Relaxed structures: CeCu2Si2

Films of CeCu2Si2 with (100) faces were cut to different thicknesses. Each has the bulk's composition, and bare surfaces. The in-plane lattice was held at the bulk's, and all atoms relaxed.

CeCu2Si2 (I4/mmm), relaxed in r2SCAN:
{"group": "I4/mmm", "cell": {"a": 4.067, "c": 9.75}, "sites": [["Ce", "2a", 0, 0, 0], ["Cu", "4d", 0, 0.5, 0.25], ["Si", "4e", 0, 0, 0.3788]]}

The (100) surface of CeCu2Si2 (I4/mmm), 4.0 Å film, relaxed in r2SCAN:
10
Lattice="9.7503 0 0 0 4.0668 0 0 0 15.0161" pbc="T T F"
Si 1.209 2.033 6.465
Si 8.541 2.033 6.465
Cu 2.377 0 6.591
Cu 7.373 0 6.591
Ce 4.875 2.033 6.662
Ce 0 0 8.354
Cu 2.498 2.033 8.425
Cu 7.253 2.033 8.425
Si 3.666 0 8.551
Si 6.084 0 8.551

The (100) surface of CeCu2Si2 (I4/mmm), 4.0 Å film, relaxed in PBEsol:
10
Lattice="9.7015 0 0 0 4.0319 0 0 0 15.0161" pbc="T T F"
Si 1.212 2.016 6.46
Si 8.49 2.016 6.46
Cu 2.383 0 6.583
Cu 7.318 0 6.583
Ce 4.851 2.016 6.68
Ce 0 0 8.336
Cu 2.468 2.016 8.433
Cu 7.234 2.016 8.433
Si 3.639 0 8.556
Si 6.062 0 8.556

The (100) surface of CeCu2Si2 (I4/mmm), 6.0 Å film, relaxed in r2SCAN:
15
Lattice="9.7503 0 0 0 4.0668 0 0 0 17.0322" pbc="T T F"
Si 1.196 2.033 6.404
Si 8.555 2.033 6.404
Cu 2.352 0 6.63
Cu 7.399 0 6.63
Ce 4.875 2.033 6.581
Ce 0 0 8.516
Si 3.712 0 8.516
Si 6.038 0 8.516
Cu 2.394 2.033 8.516
Cu 7.357 2.033 8.516
Cu 2.352 0 10.402
Cu 7.399 0 10.402
Ce 4.875 2.033 10.452
Si 1.196 2.033 10.628
Si 8.555 2.033 10.628

The (100) surface of CeCu2Si2 (I4/mmm), 6.0 Å film, relaxed in PBEsol:
15
Lattice="9.7015 0 0 0 4.0319 0 0 0 17.0322" pbc="T T F"
Si 1.195 2.016 6.424
Si 8.507 2.016 6.424
Cu 2.354 0 6.625
Cu 7.348 0 6.625
Ce 4.851 2.016 6.586
Ce 0 0 8.516
Si 3.693 0 8.516
Si 6.008 0 8.516
Cu 2.388 2.016 8.516
Cu 7.313 2.016 8.516
Cu 2.354 0 10.407
Cu 7.348 0 10.407
Ce 4.851 2.016 10.446
Si 1.195 2.016 10.608
Si 8.507 2.016 10.608

The (100) surface of CeCu2Si2 (I4/mmm), 8.1 Å film, relaxed in r2SCAN:
20
Lattice="9.7503 0 0 0 4.0668 0 0 0 19.0483" pbc="T T F"
Si 1.214 2.033 6.416
Si 8.536 2.033 6.416
Ce 4.875 2.033 6.518
Cu 2.362 0 6.604
Cu 7.388 0 6.604
Ce 0 0 8.499
Si 3.703 0 8.486
Si 6.047 0 8.486
Cu 2.421 2.033 8.531
Cu 7.329 2.033 8.531
Cu 2.454 0 10.517
Cu 7.296 0 10.517
Ce 4.875 2.033 10.549
Si 1.172 2.033 10.562
Si 8.578 2.033 10.562
Cu 2.513 2.033 12.444
Cu 7.237 2.033 12.444
Ce 0 0 12.53
Si 3.661 0 12.632
Si 6.089 0 12.632

The (100) surface of CeCu2Si2 (I4/mmm), 8.1 Å film, relaxed in PBEsol:
20
Lattice="9.7015 0 0 0 4.0319 0 0 0 19.0483" pbc="T T F"
Si 1.211 2.016 6.437
Si 8.49 2.016 6.437
Ce 4.851 2.016 6.549
Cu 2.363 0 6.615
Cu 7.339 0 6.615
Ce 0 0 8.504
Si 3.685 0 8.506
Si 6.016 0 8.506
Cu 2.416 2.016 8.532
Cu 7.286 2.016 8.532
Cu 2.435 0 10.516
Cu 7.267 0 10.516
Si 1.166 2.016 10.542
Ce 4.851 2.016 10.544
Si 8.536 2.016 10.542
Cu 2.488 2.016 12.433
Cu 7.213 2.016 12.433
Ce 0 0 12.499
Si 3.639 0 12.611
Si 6.062 0 12.611
